Relaxed structures: Ni3Sn

In Ni3Sn, one Sn atom in 6 was replaced by Zn, In or Bi. All runs used one cell of 24 atoms, in which the atoms and the lattice relaxed.

Zn substituting for Sn in Ni3Sn (P63/mmc), 1 in 6, relaxed in r2SCAN:
{"group": "R32", "cell": {"a": 9.031, "c": 12.524}, "sites": [["Ni", "9d", 0, 0.5098, 0], ["Ni", "9e", 0, 0.8248, 0.5], ["Ni", "18f", 0.0005, 0.8294, 0.8354], ["Ni", "18f", 0.0057, 0.5097, 0.6666], ["Sn", "6c", 0, 0, 0.3332], ["Sn", "9e", 0, 0.3339, 0.5], ["Zn", "3a", 0, 0, 0]]}

Zn substituting for Sn in Ni3Sn (P63/mmc), 1 in 6, relaxed in PBEsol:
{"group": "R32", "cell": {"a": 9.006, "c": 12.485}, "sites": [["Ni", "9d", 0, 0.8248, 0], ["Ni", "9e", 0, 0.5097, 0.5], ["Ni", "18f", 0.0005, 0.8295, 0.3354], ["Ni", "18f", 0.0057, 0.5096, 0.1666], ["Sn", "6c", 0, 0, 0.1667], ["Sn", "9d", 0, 0.3339, 0], ["Zn", "3b", 0, 0, 0.5]]}

In substituting for Sn in Ni3Sn (P63/mmc), 1 in 6, relaxed in r2SCAN:
{"group": "R32", "cell": {"a": 9.096, "c": 12.601}, "sites": [["In", "3b", 0, 0, 0.5], ["Ni", "9d", 0, 0.827, 0], ["Ni", "9e", 0, 0.507, 0.5], ["Ni", "18f", 0.0007, 0.8249, 0.6672], ["Ni", "18f", 0.001, 0.5085, 0.833], ["Sn", "6c", 0, 0, 0.1673], ["Sn", "9d", 0, 0.3345, 0]]}

In substituting for Sn in Ni3Sn (P63/mmc), 1 in 6, relaxed in PBEsol:
{"group": "R32", "cell": {"a": 9.069, "c": 12.56}, "sites": [["In", "3b", 0, 0, 0.5], ["Ni", "9d", 0, 0.827, 0], ["Ni", "9e", 0, 0.5071, 0.5], ["Ni", "18f", 0.0007, 0.8251, 0.6672], ["Ni", "18f", 0.0008, 0.5083, 0.833], ["Sn", "6c", 0, 0, 0.1672], ["Sn", "9d", 0, 0.3344, 0]]}

Bi substituting for Sn in Ni3Sn (P63/mmc), 1 in 6, relaxed in r2SCAN:
{"group": "R32", "cell": {"a": 9.123, "c": 12.684}, "sites": [["Bi", "3b", 0, 0, 0.5], ["Ni", "9d", 0, 0.8268, 0], ["Ni", "9e", 0, 0.5053, 0.5], ["Ni", "18f", 0.0005, 0.8245, 0.6683], ["Ni", "18f", 0.0043, 0.51, 0.8331], ["Sn", "6c", 0, 0, 0.1663], ["Sn", "9d", 0, 0.3331, 0]]}

Bi substituting for Sn in Ni3Sn (P63/mmc), 1 in 6, relaxed in PBEsol:
{"group": "R32", "cell": {"a": 9.096, "c": 12.638}, "sites": [["Bi", "3b", 0, 0, 0.5], ["Ni", "9d", 0, 0.8269, 0], ["Ni", "9e", 0, 0.5053, 0.5], ["Ni", "18f", 0.0005, 0.8245, 0.6683], ["Ni", "18f", 0.0041, 0.5098, 0.8331], ["Sn", "6c", 0, 0, 0.1664], ["Sn", "9d", 0, 0.3332, 0]]}
